Relaxed structures from a DFT study of interstitial Cl in GeSe2 (I-42d)

They can include metastable forms and reference structures, such as a clean host or a free molecule. Learned potentials proposed many of the starting structures, and made any amorphous part.

A periodic cell (ClGe32Se64, charge -1), relaxed in r2SCAN+rVV10:
97
Lattice="0 -11.5864 -9.6418 -11.5864 0 -9.6418 11.5864 0 -9.6418" pbc="T T T"
Se -1.441 -10.116 -25.332
Ge 2.889 -8.657 -24.053
Se -4.416 -10.089 -22.942
Se 1.455 -10.128 -22.878
Se -1.521 -7.248 -22.908
Ge 2.904 -11.582 -21.699
Ge -2.962 -11.469 -21.68
Ge 2.887 -5.776 -21.665
Se -1.285 -4.399 -20.784
Se 4.354 -10.155 -20.48
Se -7.241 -10.124 -20.514
Se -4.378 -7.239 -20.495
Se 1.479 -7.242 -20.473
Se -1.499 -10.065 -20.437
Ge -5.828 -11.559 -19.261
Ge -0.035 -11.558 -19.317
Ge 0.014 -5.773 -19.307
Ge -11.456 -11.431 -19.235
Se -4.648 -4.47 -18.171
Se 1.435 -10.177 -18.076
Se -4.397 -10.1 -18.061
Se 7.222 -10.15 -18.068
Se -10.023 -9.92 -18.106
Se -7.384 -7.397 -18.105
Se -1.423 -7.28 -18.141
Se 4.335 -7.212 -18.076
Se 1.434 -4.317 -18.091
Se -1.303 -1.151 -17.973
Cl -1.99 -4.064 -17.669
Ge 0 -8.692 -16.911
Ge 5.783 -8.673 -16.903
Ge -0.127 -2.989 -16.859
Ge -5.834 -8.674 -16.841
Ge -11.564 -8.643 -16.849
Se -4.296 -1.56 -15.781
Se 1.538 -1.455 -15.803
Se -1.459 -10.109 -15.682
Se 4.333 -10.132 -15.731
Se 1.433 -7.251 -15.687
Se -4.355 -7.227 -15.674
Se 7.24 -7.246 -15.708
Se -7.292 -4.341 -15.65
Se -7.235 -10.109 -15.58
Se -10.171 -7.209 -15.571
Se 4.392 -4.312 -15.646
Se -0.944 -4.112 -14.824
Ge -2.923 -8.689 -14.464
Ge 2.896 -8.698 -14.515
Ge 8.668 -8.697 -14.489
Ge 2.924 -2.815 -14.521
Ge -2.92 -2.917 -14.384
Se 1.478 -10.15 -13.295
Se 4.361 -7.294 -13.304
Se 1.517 -4.317 -13.299
Se 7.226 -4.316 -13.285
Se -7.227 -1.431 -13.302
Se -4.321 -10.165 -13.233
Se -1.497 -7.251 -13.241
Se -7.245 -7.195 -13.243
Se -10.139 -4.281 -13.187
Se -4.399 -4.325 -13.173
Se 4.365 -1.45 -13.211
Se -1.568 -1.348 -13.205
Ge 2.907 -5.818 -12.163
Ge 2.925 -11.584 -12.076
Ge 8.642 -5.781 -12.074
Ge -2.837 -11.565 -12.005
Ge -2.928 -5.789 -12.038
Se -1.377 -10.084 -10.87
Se 1.442 -7.217 -10.922
Se 4.291 -4.405 -10.919
Se -1.45 -4.35 -10.863
Se 1.402 -1.414 -10.892
Se -4.355 -7.22 -10.805
Se -7.263 -4.323 -10.822
Se -10.105 -1.373 -10.809
Se -4.367 -1.363 -10.832
Se 7.308 -1.442 -10.807
Ge 5.573 -5.931 -9.705
Ge 0.023 -5.776 -9.679
Ge -5.809 -5.764 -9.631
Ge 5.807 -0.018 -9.648
Se -4.358 -4.303 -8.462
Se 1.452 -4.323 -8.468
Se -1.444 -1.445 -8.457
Se -1.409 -7.191 -8.425
Se -7.253 -1.406 -8.393
Se 4.31 -1.406 -8.444
Ge 0.001 -2.889 -7.254
Ge 5.698 -2.922 -7.263
Ge -5.789 -2.869 -7.231
Se -1.447 -4.316 -6.032
Se 1.447 -1.454 -6.041
Se -4.325 -1.433 -6.036
Ge -2.89 -2.873 -4.819
Ge 2.882 -2.887 -4.805
Se -1.438 -1.439 -3.608

A periodic cell (ClGe16Se32, charge -1), relaxed in r2SCAN+rVV10:
49
Lattice="-11.5864 0 0 0 -11.5864 0 -5.7932 -5.7932 9.6418" pbc="T T T"
Ge -5.843 -5.784 0.019
Ge -5.877 -11.645 0.141
Se -10.444 -9.5 0.144
Se -10.092 -4.332 1.12
Se -7.305 -7.264 1.166
Se -4.405 -10.148 1.258
Se -1.347 -7.1 1.293
Se -4.428 -4.354 1.27
Se -1.291 -1.378 1.309
Se -7.352 -1.447 1.398
Ge -11.4 -8.819 2.278
Ge -5.809 -8.62 2.43
Ge -11.541 -3.004 2.42
Ge -5.867 -2.925 2.514
Cl -10.183 -10.712 2.934
Se -13.17 -9.996 3.438
Se -13.145 -4.371 3.524
Se -4.375 -13.04 3.635
Se -10.105 -7.297 3.577
Se -4.409 -7.077 3.557
Se -7.077 -10.103 3.743
Se -10.095 -13.369 3.829
Se -7.127 -4.496 3.77
Ge -2.9 -8.52 4.672
Ge -14.437 -14.436 4.806
Ge -8.732 -8.765 4.818
Ge -8.685 -3.215 5.008
Se -12.984 -12.94 5.948
Se -4.278 -9.999 5.909
Se -12.996 -7.19 5.951
Se -4.273 -4.306 6.038
Se -7.326 -13.163 6.107
Se -7.373 -7.305 6.088
Se -10.28 -4.551 6.101
Se -10.153 -10.101 6.195
Ge -14.404 -11.41 7.107
Ge -14.446 -5.812 7.209
Ge -8.713 -11.616 7.286
Ge -8.892 -6.006 7.341
Se -15.912 -12.873 8.197
Se -15.929 -7.281 8.327
Se -7.426 -16.117 8.417
Se -12.962 -10.057 8.41
Se -7.222 -10.132 8.38
Se -13.005 -15.999 8.467
Se -10.142 -13.03 8.535
Se -10.306 -7.4 8.623
Ge -5.752 -5.788 9.524
Ge -5.78 -11.568 9.59

A periodic cell (ClGe32Se64, charge -1), relaxed in r2SCAN+rVV10:
97
Lattice="0 -11.5864 -9.6418 -11.5864 0 -9.6418 11.5864 0 -9.6418" pbc="T T T"
Cl 1.282 -10.658 -25.88
Se -1.674 -10.013 -25.454
Se -1.498 -7.207 -22.992
Se -4.376 -10.075 -22.924
Se 1.489 -9.972 -22.703
Ge -2.914 -11.542 -21.768
Se 1.404 -7.246 -20.593
Se -7.231 -10.175 -20.534
Se 4.34 -10.193 -20.524
Se -1.449 -10.132 -20.544
Se -4.321 -7.203 -20.487
Se -1.453 -4.342 -20.5
Ge -0.013 -11.569 -19.319
Ge 0 -5.817 -19.344
Se 4.318 -7.273 -18.178
Se -4.364 -10.133 -18.107
Se 1.432 -10.13 -18.106
Se 7.215 -10.149 -18.105
Se -7.213 -7.233 -18.112
Se -1.433 -7.247 -18.108
Se 1.438 -4.391 -18.134
Se -4.333 -4.326 -18.062
Se -1.374 -1.418 -18.014
Ge -11.475 -8.8 -16.95
Ge -5.766 -8.656 -16.879
Ge 0.004 -8.684 -16.883
Ge 5.755 -8.688 -16.927
Ge -0.012 -3.011 -16.887
Se -1.439 -10.132 -15.684
Se 4.294 -10.1 -15.701
Se -10.141 -7.241 -15.724
Se -4.266 -7.235 -15.715
Se 1.439 -7.234 -15.67
Se 7.064 -7.162 -15.684
Se 4.466 -4.459 -15.685
Se -1.519 -4.397 -15.693
Se -7.267 -4.343 -15.712
Se -4.337 -1.462 -15.69
Se -7.161 -10.087 -15.646
Se 1.499 -1.744 -15.607
Ge 8.58 -8.588 -14.555
Ge -8.694 -8.661 -14.498
Ge -2.911 -8.724 -14.461
Ge -2.893 -2.895 -14.478
Ge 2.889 -8.657 -14.447
Ge 2.998 -3.087 -14.447
Se -4.43 -10.18 -13.371
Se 1.456 -10.128 -13.263
Se -7.233 -7.203 -13.311
Se -10.157 -4.36 -13.318
Se 7.243 -4.36 -13.296
Se -4.337 -4.338 -13.269
Se -7.269 -1.459 -13.318
Se -1.457 -1.409 -13.315
Se 4.32 -1.449 -13.33
Se -1.479 -7.296 -13.217
Se 4.339 -7.231 -13.223
Se 1.51 -4.381 -13.199
Ge -8.704 -5.799 -12.12
Ge -2.903 -5.791 -12.061
Ge 8.701 -5.776 -12.082
Ge 8.535 -0.076 -12.118
Ge 2.873 -0.021 -12.087
Ge 2.955 -5.75 -11.974
Se -1.59 -10.264 -10.953
Se -10.166 -1.494 -10.955
Se -4.356 -7.242 -10.885
Se -7.291 -4.356 -10.879
Se -1.451 -4.319 -10.915
Se 4.439 -4.281 -10.865
Se 7.119 -1.533 -10.897
Se -4.321 -1.419 -10.887
Se 1.425 -1.445 -10.869
Se 1.439 -7.144 -10.842
Ge -5.825 -5.807 -9.711
Ge -5.796 -0.012 -9.665
Ge 5.779 -0.023 -9.665
Ge -0.075 -5.752 -9.609
Ge 5.822 -5.762 -9.641
Se 1.116 -9.575 -9.412
Se -4.382 -4.337 -8.542
Se 1.425 -4.268 -8.511
Se -7.266 -1.439 -8.458
Se -1.456 -1.407 -8.453
Se 4.34 -1.434 -8.414
Se -1.441 -7.118 -8.317
Ge -5.823 -2.926 -7.301
Ge -0.02 -2.877 -7.267
Ge 5.783 -2.892 -7.237
Se -1.482 -4.353 -6.122
Se -4.38 -1.5 -6.09
Se 1.411 -1.448 -6.032
Ge -2.916 -2.933 -4.896
Ge 2.87 -2.907 -4.866
Se -1.547 -1.471 -3.665
Ge 2.89 -0.026 -2.444
Ge -0.023 -0.027 -0.122

A periodic cell (ClGe16Se32, charge +1), relaxed in r2SCAN+rVV10:
49
Lattice="-11.5864 0 0 0 -11.5864 0 -5.7932 -5.7932 9.6418" pbc="T T T"
Ge -5.888 -5.913 0.025
Cl -2.993 -4.178 0.277
Se -10.095 -10.058 1.145
Se -10.139 -4.257 1.145
Se -7.279 -1.386 1.13
Se -4.356 -10.113 1.215
Se -7.298 -7.362 1.221
Se -1.406 -7.172 1.163
Se -1.414 -1.317 1.151
Se -4.673 -4.642 1.773
Ge -11.624 -2.838 2.338
Ge -11.555 -8.643 2.353
Ge -5.821 -8.748 2.471
Ge -5.906 -2.652 2.534
Se -13.022 -10.091 3.523
Se -10.149 -13.028 3.563
Se -4.267 -12.922 3.591
Se -10.144 -7.221 3.61
Se -13.032 -4.281 3.59
Se -7.277 -10.173 3.677
Se -4.398 -7.297 3.696
Se -7.233 -4.248 3.664
Ge -8.811 -14.49 4.837
Ge -14.443 -14.417 4.812
Ge -14.408 -8.674 4.809
Ge -8.716 -8.671 4.816
Se -7.307 -13.079 5.995
Se -12.969 -12.967 5.982
Se -10.172 -10.09 6.044
Se -12.998 -7.177 5.974
Se -7.273 -7.206 5.999
Se -10.212 -4.37 6.034
Se -4.315 -4.269 5.994
Se -4.243 -10.099 6.058
Ge -8.712 -11.577 7.146
Ge -14.402 -11.57 7.235
Ge -8.701 -5.762 7.226
Ge -14.463 -5.749 7.17
Se -6.946 -10.198 8.07
Se -13.05 -15.881 8.393
Se -7.233 -15.893 8.386
Se -15.819 -13.04 8.435
Se -15.908 -7.183 8.379
Se -10.168 -7.176 8.437
Se -10.029 -12.987 8.539
Se -12.974 -10.131 8.498
Ge -17.326 -17.301 9.584
Ge -11.597 -17.296 9.607
Ge -17.275 -11.597 9.601

A periodic cell (ClGe32Se64, charge +1), relaxed in r2SCAN+rVV10:
97
Lattice="0 -11.5864 -9.6418 -11.5864 0 -9.6418 11.5864 0 -9.6418" pbc="T T T"
Se -1.441 -10.155 -25.34
Ge -2.903 -8.74 -24.13
Ge 2.889 -8.721 -24.085
Se -4.351 -10.138 -22.888
Se 1.43 -10.148 -22.884
Se -1.446 -7.3 -22.939
Ge -2.906 -11.58 -21.681
Ge -8.675 -11.547 -21.671
Se -1.143 -4.428 -20.787
Se -7.206 -10.136 -20.473
Se -1.46 -10.148 -20.465
Se 4.303 -10.12 -20.497
Se 1.528 -7.295 -20.475
Se -4.241 -7.219 -20.396
Ge -11.541 -11.552 -19.263
Ge -0.014 -11.58 -19.253
Ge 5.771 -11.52 -19.286
Ge -5.914 -5.962 -19.272
Ge 0.108 -5.849 -19.278
Cl -3.014 -4.23 -18.969
Se -4.341 -10.167 -18.063
Se -10.107 -10.093 -18.078
Se 1.442 -10.131 -18.068
Se 7.223 -10.128 -18.055
Se -1.41 -7.213 -18.071
Se 4.365 -7.229 -18.073
Se 1.461 -4.311 -18.095
Se -1.404 -1.392 -18.065
Se -7.307 -7.396 -18.041
Se -4.71 -4.691 -17.512
Ge -11.579 -8.685 -16.868
Ge 0.026 -8.672 -16.856
Ge 5.785 -8.674 -16.855
Ge 0.003 -2.884 -16.875
Ge 5.787 -2.9 -16.864
Ge -5.806 -8.795 -16.82
Se -1.432 -10.117 -15.672
Se 7.256 -7.259 -15.661
Se 1.464 -7.224 -15.654
Se 1.455 -1.454 -15.664
Se -4.278 -1.391 -15.669
Se -7.271 -10.207 -15.617
Se 4.344 -10.11 -15.64
Se -10.141 -7.263 -15.631
Se -4.374 -7.344 -15.604
Se -1.433 -4.32 -15.641
Se 4.35 -4.338 -15.646
Se -7.284 -4.246 -15.587
Ge 2.901 -2.89 -14.454
Ge 8.681 -2.886 -14.454
Ge -2.876 -8.738 -14.405
Ge 2.906 -8.662 -14.44
Ge -2.879 -2.89 -14.434
Se -7.237 -7.252 -13.284
Se -1.452 -7.234 -13.255
Se -4.337 -4.337 -13.256
Se -1.453 -1.413 -13.262
Se -4.329 -10.171 -13.214
Se 1.469 -10.106 -13.231
Se 4.356 -7.216 -13.241
Se -10.152 -4.4 -13.233
Se 1.467 -4.319 -13.219
Se 7.25 -4.342 -13.234
Se 4.333 -1.467 -13.215
Se -7.272 -1.44 -13.233
Ge 8.714 -5.828 -12.134
Ge -8.653 -5.817 -12.045
Ge -2.89 -5.789 -12.046
Ge 2.907 -5.777 -12.042
Ge 2.875 -0.006 -12.045
Ge 8.687 -0.029 -12.006
Se -4.345 -7.229 -10.856
Se -7.225 -4.356 -10.852
Se -1.456 -10.164 -10.821
Se 1.478 -7.203 -10.811
Se 4.393 -4.37 -10.796
Se -1.446 -4.348 -10.837
Se -4.336 -1.454 -10.843
Se -10.117 -1.409 -10.84
Se 1.433 -1.43 -10.82
Se 7.176 -1.424 -10.818
Ge -5.777 -5.787 -9.636
Ge 0.005 -5.773 -9.617
Ge -5.784 -0.022 -9.634
Se 4.304 -1.404 -8.465
Se -1.431 -7.229 -8.422
Se -4.35 -4.341 -8.42
Se 1.438 -4.334 -8.395
Se -7.238 -1.456 -8.436
Se -1.453 -1.447 -8.412
Ge -0.012 -2.887 -7.204
Ge 5.67 -2.699 -7.085
Se -1.46 -4.331 -6.007
Se -4.372 -1.458 -5.996
Se 1.397 -1.426 -5.971
Ge 2.813 -2.855 -4.734
Se -1.459 -1.463 -3.584

A periodic cell (ClGe32Se64, charge +1), relaxed in r2SCAN+rVV10:
97
Lattice="0 -11.5864 -9.6418 -11.5864 0 -9.6418 11.5864 0 -9.6418" pbc="T T T"
Ge -0.045 -8.739 -26.495
Se -1.489 -10.172 -25.278
Ge -2.94 -8.749 -24.057
Se 1.466 -10.178 -22.988
Se -1.478 -7.251 -22.934
Se -4.386 -10.167 -22.816
Se -4.424 -7.089 -20.656
Se 4.339 -10.156 -20.544
Se 1.416 -7.264 -20.549
Se -1.43 -4.317 -20.54
Se -1.589 -10.172 -20.385
Se -7.036 -10.369 -20.123
Ge 5.776 -5.934 -19.335
Ge 0.005 -5.792 -19.346
Ge -0.01 -0.034 -19.275
Ge -0.039 -11.559 -19.248
Cl -4.427 -9.154 -18.357
Se 7.217 -10.151 -18.1
Se 1.435 -10.121 -18.086
Se 4.322 -7.318 -18.093
Se -1.424 -7.214 -18.109
Se -7.281 -7.007 -18.068
Se 1.426 -4.372 -18.1
Se -4.323 -4.276 -18.124
Se -1.461 -1.485 -18.099
Se -10.173 -10.183 -18.045
Se -4.384 -11.499 -17.078
Ge 5.756 -8.753 -16.862
Ge 0.019 -8.65 -16.887
Ge 5.506 -3.276 -16.891
Ge -0.035 -2.944 -16.895
Ge -5.81 -8.305 -16.797
Se -7.097 -10.04 -15.803
Se -1.454 -10.06 -15.682
Se -10.142 -7.298 -15.709
Se -1.483 -4.359 -15.672
Se -7.201 -4.282 -15.655
Se 1.403 -1.53 -15.654
Se 4.322 -10.185 -15.637
Se 1.468 -7.287 -15.6
Se 7.19 -7.329 -15.628
Se -4.321 -1.437 -15.643
Se -4.31 -7.053 -15.491
Se 4.179 -4.577 -15.476
Ge -8.669 -8.73 -14.539
Ge 2.913 -8.743 -14.392
Ge -2.88 -8.636 -14.436
Ge 2.769 -2.984 -14.392
Ge -8.627 -2.856 -14.412
Ge -2.883 -2.894 -14.447
Se -4.328 -10.144 -13.305
Se -7.263 -7.285 -13.31
Se -10.102 -4.322 -13.277
Se 7.298 -4.266 -13.347
Se 4.245 -1.51 -13.252
Se -1.424 -7.242 -13.196
Se 1.355 -4.421 -13.16
Se -4.317 -4.334 -13.219
Se -7.173 -1.468 -13.156
Se -1.466 -1.436 -13.232
Se 1.567 -10.182 -13.076
Se 4.332 -7.322 -13.136
Ge -2.896 -11.572 -12.076
Ge -8.711 -5.851 -12.118
Ge 8.722 -5.731 -12.131
Ge 2.854 -0.008 -12.056
Ge -2.885 -5.795 -12.014
Ge 2.866 -5.835 -11.998
Ge -2.955 -0.066 -11.992
Ge -8.557 -0.034 -11.875
Se -4.315 -7.316 -10.887
Se -7.22 -4.47 -10.91
Se 4.289 -4.28 -10.912
Se -4.31 -1.68 -10.891
Se 7.241 -1.44 -10.904
Se -1.444 -10.163 -10.847
Se 1.433 -7.262 -10.764
Se -10.139 -1.47 -10.834
Se 1.386 -1.411 -10.838
Se -1.502 -4.359 -10.735
Ge 5.788 -5.65 -9.704
Ge 5.792 -0.001 -9.687
Ge -0.014 -5.807 -9.582
Ge -5.759 -0.521 -9.413
Se -7.462 -1.87 -8.509
Se 4.368 -1.445 -8.468
Se -1.462 -7.258 -8.392
Se -4.426 -4.483 -8.392
Se 1.495 -4.398 -8.41
Se -1.384 -1.494 -8.374
Ge 0.119 -2.9 -7.221
Ge 5.826 -2.852 -7.236
Se -1.417 -4.332 -6.096
Se 1.497 -1.435 -5.979
Se -4.784 -1.684 -5.868
Ge -2.789 -2.884 -4.884
Se -1.431 -1.347 -3.738

A periodic cell (ClGe16Se32, charge +1), relaxed in r2SCAN+rVV10:
49
Lattice="-11.5864 0 0 0 -11.5864 0 -5.7932 -5.7932 9.6418" pbc="T T T"
Ge -5.825 -11.594 0.078
Se -7.03 -7.224 1.135
Se -1.728 -6.958 1.133
Se -10.181 -4.423 1.144
Cl -10.294 -11.009 1.151
Se -4.309 -4.291 1.158
Se -1.553 -1.702 1.164
Se -4.312 -10.208 1.27
Se -7.245 -1.467 1.284
Se -9.765 -8.163 1.74
Ge -5.705 -8.69 2.43
Ge -11.637 -3.044 2.407
Ge -5.801 -2.948 2.429
Ge -11.943 -8.268 2.451
Se -10.188 -13.195 3.613
Se -4.324 -13.114 3.624
Se -12.933 -10.024 3.586
Se -7.285 -10.012 3.62
Se -4.295 -7.227 3.648
Se -7.227 -4.441 3.6
Se -13.039 -4.439 3.706
Se -10.014 -6.93 3.772
Ge -8.708 -3.014 4.788
Ge -14.473 -8.681 4.867
Ge -14.474 -2.951 4.852
Ge -8.627 -8.592 4.959
Se -7.262 -13.118 5.923
Se -4.308 -10.239 5.901
Se -10.129 -10.125 5.941
Se -13.016 -13.059 6.005
Se -13.001 -7.293 6.095
Se -10.137 -4.404 6.094
Se -4.315 -4.396 6.073
Se -7.183 -7.203 6.179
Ge -8.678 -11.619 7.088
Ge -14.479 -11.64 7.192
Ge -14.47 -5.845 7.285
Ge -8.685 -5.779 7.34
Se -16.116 -13.049 8.197
Se -15.886 -7.506 8.219
Se -10.145 -13.023 8.3
Se -7.282 -10.132 8.271
Se -13.092 -10.173 8.446
Se -10.17 -7.226 8.485
Se -7.131 -16.071 8.575
Se -13.131 -15.958 8.57
Ge -5.863 -11.559 9.505
Ge -11.477 -11.523 9.545
Ge -5.852 -6.266 9.479

A periodic cell (ClGe16Se32, atomic moments summing to 0.7 μB), relaxed in r2SCAN+rVV10:
49
Lattice="-11.5864 0 0 0 -11.5864 0 -5.7932 -5.7932 9.6418" pbc="T T T"
Ge -6.022 -5.753 0.033
Se -10.048 -10.039 1.171
Se -4.409 -10.041 1.188
Se -1.409 -7.17 1.172
Se -4.506 -4.368 1.172
Se -10.062 -4.29 1.164
Se -7.262 -1.362 1.208
Se -1.26 -1.409 1.18
Se -7.402 -7.222 1.273
Ge -11.555 -8.64 2.356
Ge -5.847 -8.598 2.417
Ge -11.457 -2.864 2.433
Ge -5.783 -2.784 2.391
Se -3.805 -13.134 2.993
Se -13.035 -10.054 3.546
Se -4.337 -7.149 3.544
Se -10.168 -7.186 3.611
Se -10.062 -12.992 3.698
Se -7.252 -10.041 3.664
Se -12.843 -4.331 3.662
Se -7.152 -4.214 3.712
Ge -2.856 -8.566 4.749
Ge -14.36 -2.848 4.716
Ge -8.709 -8.602 4.826
Ge -8.735 -14.507 4.928
Cl -5.716 -12.727 4.966
Se -4.331 -9.957 5.936
Se -12.967 -7.124 5.923
Se -4.284 -4.218 5.932
Se -13.048 -12.915 5.974
Se -10.184 -10.054 6.004
Se -10.164 -4.46 6.021
Se -7.246 -7.207 6.053
Se -7.603 -13.335 6.688
Ge -14.551 -11.479 7.13
Ge -14.419 -5.687 7.118
Ge -8.671 -5.788 7.296
Ge -8.862 -11.43 7.385
Se -15.825 -7.156 8.324
Se -13.007 -15.859 8.387
Se -15.938 -12.922 8.401
Se -13.119 -10.062 8.381
Se -7.204 -15.954 8.516
Se -10.298 -12.924 8.505
Se -7.27 -10.039 8.465
Se -10.128 -7.207 8.516
Ge -17.215 -17.346 9.616
Ge -11.612 -17.315 9.631
Ge -17.364 -11.49 9.627

A periodic cell (ClGe16Se32, atomic moments summing to 0.7 μB), relaxed in r2SCAN+rVV10:
49
Lattice="-11.5864 0 0 0 -11.5864 0 -5.7932 -5.7932 9.6418" pbc="T T T"
Ge -5.794 -11.544 0.019
Ge -0.001 -11.425 0.002
Ge -5.794 -5.865 0.078
Se -10.376 -3.73 0.467
Se -4.318 -4.363 1.183
Se -7.222 -1.464 1.169
Se -1.485 -1.188 1.247
Se -4.343 -10.162 1.281
Se -10.109 -10.048 1.253
Se -7.246 -7.282 1.318
Se -1.351 -7.155 1.289
Ge -11.613 -2.742 2.272
Cl -9.906 -5.442 2.436
Ge -5.723 -2.861 2.373
Ge -11.591 -8.692 2.5
Ge -5.778 -8.705 2.489
Se -10.051 -13.073 3.532
Se -4.279 -12.96 3.527
Se -12.962 -4.26 3.497
Se -13.139 -10.099 3.615
Se -7.055 -4.336 3.631
Se -7.169 -10.206 3.699
Se -4.362 -7.219 3.674
Se -10.289 -7.493 4.099
Ge -14.402 -14.395 4.712
Ge -8.665 -2.994 4.734
Ge -14.479 -8.618 4.891
Ge -8.635 -8.903 5.014
Se -4.255 -4.229 5.933
Se -7.289 -13.121 5.992
Se -12.971 -12.987 5.973
Se -10.113 -4.378 6.001
Se -10.179 -10.332 6.079
Se -4.31 -10.105 6.086
Se -7.238 -7.323 6.115
Se -13.029 -7.173 6.094
Ge -14.441 -11.597 7.211
Ge -8.662 -5.78 7.24
Ge -14.428 -5.617 7.212
Ge -8.791 -11.814 7.27
Se -12.957 -15.825 8.447
Se -7.234 -15.84 8.371
Se -15.894 -13.028 8.42
Se -7.371 -10.285 8.354
Se -15.932 -7.028 8.384
Se -12.992 -10.212 8.472
Se -10.117 -7.181 8.47
Se -10.201 -13.203 8.566
Ge -5.786 -11.56 9.548

A periodic cell (ClGe16Se32, atomic moments summing to 0.7 μB), relaxed in r2SCAN+rVV10:
49
Lattice="-11.5864 0 0 0 -11.5864 0 -5.7932 -5.7932 9.6418" pbc="T T T"
Ge -11.565 -6.241 0.138
Ge -5.87 -5.813 0.08
Cl -10.211 -3.004 0.915
Se -7.244 -1.359 1.008
Se -10.161 -10.135 1.148
Se -4.368 -10.117 1.133
Se -1.542 -1.074 1.086
Se -1.605 -7.634 1.164
Se -4.418 -4.318 1.209
Se -7.268 -7.281 1.32
Se -10.207 -5.632 1.93
Ge -5.826 -2.75 2.301
Ge -5.795 -8.752 2.429
Ge -11.631 -2.296 2.423
Ge -11.726 -8.93 2.452
Se -4.335 -12.883 3.441
Se -12.861 -4.085 3.367
Se -7.359 -4.1 3.507
Se -7.218 -10.247 3.612
Se -4.334 -7.327 3.631
Se -13.102 -10.296 3.8
Se -10.332 -7.509 3.834
Se -10.212 -12.651 3.855
Ge -2.863 -2.765 4.597
Ge -8.784 -14.295 4.8
Ge -8.606 -8.824 4.89
Ge -14.499 -8.727 4.904
Se -4.287 -4.3 5.673
Se -7.223 -7.187 5.887
Se -10.173 -4.324 5.851
Se -13.101 -13 6.004
Se -13.027 -7.19 5.971
Se -7.282 -12.997 6.082
Se -4.394 -10.106 6.14
Se -10.015 -10.06 6.315
Ge -14.453 -5.616 7.019
Ge -8.691 -5.735 7.056
Ge -14.594 -11.666 7.272
Ge -8.623 -11.596 7.459
Se -16.019 -7.005 8.081
Se -7.281 -15.794 8.178
Se -16.026 -13.27 8.227
Se -13.054 -15.793 8.323
Se -10.145 -7.142 8.303
Se -10.191 -13.039 8.519
Se -13.198 -10.229 8.55
Se -7.092 -10.322 8.756
Ge -5.822 -17.195 9.411
Ge -11.599 -17.273 9.484

A periodic cell (ClGe16Se32, charge +1), relaxed in HSE06:
49
Lattice="-11.5864 0 0 0 -11.5864 0 -5.7932 -5.7932 9.6418" pbc="T T T"
Ge -11.505 -11.589 0.184
Ge -11.442 -5.728 0.211
Se -4.548 -4.565 0.805
Se -4.384 -9.98 1.1
Se -7.119 -1.418 1.238
Se -10.057 -10.121 1.341
Se -7.475 -7.226 1.268
Se -1.344 -1.463 1.389
Se -1.25 -7.131 1.485
Se -10.025 -4.315 1.45
Ge -5.73 -3.052 2.24
Ge -5.848 -8.583 2.323
Ge -11.451 -8.675 2.589
Ge -11.491 -2.881 2.608
Se -4.172 -13.26 3.423
Se -4.346 -7.158 3.465
Se -13.058 -10.071 3.61
Se -7.203 -10.043 3.592
Se -7.148 -4.364 3.593
Se -10.042 -13.011 3.771
Se -10.109 -7.275 3.926
Se -12.834 -4.369 3.895
Ge -2.98 -8.622 4.714
Ge -8.485 -14.442 4.842
Ge -14.491 -3.049 4.876
Ge -8.544 -8.681 4.981
Se -4.535 -10.084 5.76
Se -6.896 -13.012 5.87
Se -13.277 -12.625 5.885
Se -13.157 -7.255 6.018
Se -9.88 -4.285 6.107
Se -9.851 -10.263 6.202
Se -7.096 -7.232 6.157
Se -4.38 -4.328 6.158
Ge -8.153 -11.548 7.213
Ge -14.803 -11.295 7.255
Ge -14.534 -5.839 7.306
Ge -8.534 -5.781 7.345
Se -11.488 -12.965 7.43
Se -13.034 -15.981 8.399
Se -10.065 -7.206 8.449
Se -15.931 -12.943 8.481
Se -13.426 -9.897 8.501
Se -7.14 -15.952 8.621
Se -6.955 -10.045 8.552
Se -15.901 -7.251 8.598
Cl -9.094 -12.928 8.674
Ge -12.111 -11.612 9.406
Ge -11.528 -17.348 9.608

A periodic cell (ClGe16Se32, net moment 1 μB), relaxed in HSE06:
49
Lattice="-11.5864 0 0 0 -11.5864 0 -5.7932 -5.7932 9.6418" pbc="T T T"
Ge -11.497 -11.576 0.167
Ge -11.39 -5.756 0.22
Se -4.543 -4.488 0.891
Se -4.464 -9.98 1.088
Se -7.234 -1.41 1.1
Se -10.03 -10.137 1.34
Se -1.349 -1.454 1.339
Se -7.472 -7.13 1.42
Se -10.013 -4.297 1.458
Se -1.185 -7.141 1.563
Ge -5.81 -2.963 2.186
Ge -5.881 -8.576 2.362
Ge -11.415 -8.719 2.629
Ge -11.533 -2.893 2.585
Se -4.284 -13.167 3.319
Se -4.304 -7.22 3.487
Se -7.197 -10.049 3.648
Se -7.196 -4.295 3.56
Se -12.991 -10.13 3.668
Se -10.108 -13.015 3.777
Se -12.988 -4.342 3.758
Se -10.104 -7.32 3.983
Ge -2.942 -8.686 4.741
Ge -8.51 -14.395 4.839
Ge -3.034 -2.969 4.753
Ge -8.552 -8.716 5.05
Se -6.882 -12.967 5.785
Se -13.296 -12.872 5.846
Se -4.483 -10.107 5.826
Se -13.155 -7.255 6.015
Se -4.452 -4.368 6.014
Se -9.891 -4.234 6.121
Se -7.103 -7.217 6.169
Se -9.848 -10.296 6.284
Ge -14.712 -11.469 7.183
Ge -8.076 -11.534 7.221
Ge -14.562 -5.787 7.212
Ge -8.544 -5.748 7.335
Se -11.391 -12.97 7.757
Se -13.061 -15.927 8.304
Se -10.092 -7.153 8.431
Se -15.938 -13.005 8.485
Se -13.441 -10.007 8.482
Se -6.841 -10.041 8.538
Se -15.91 -7.199 8.531
Se -7.148 -15.939 8.629
Cl -8.764 -12.918 8.747
Ge -12.042 -11.602 9.513
Ge -11.607 -17.313 9.554
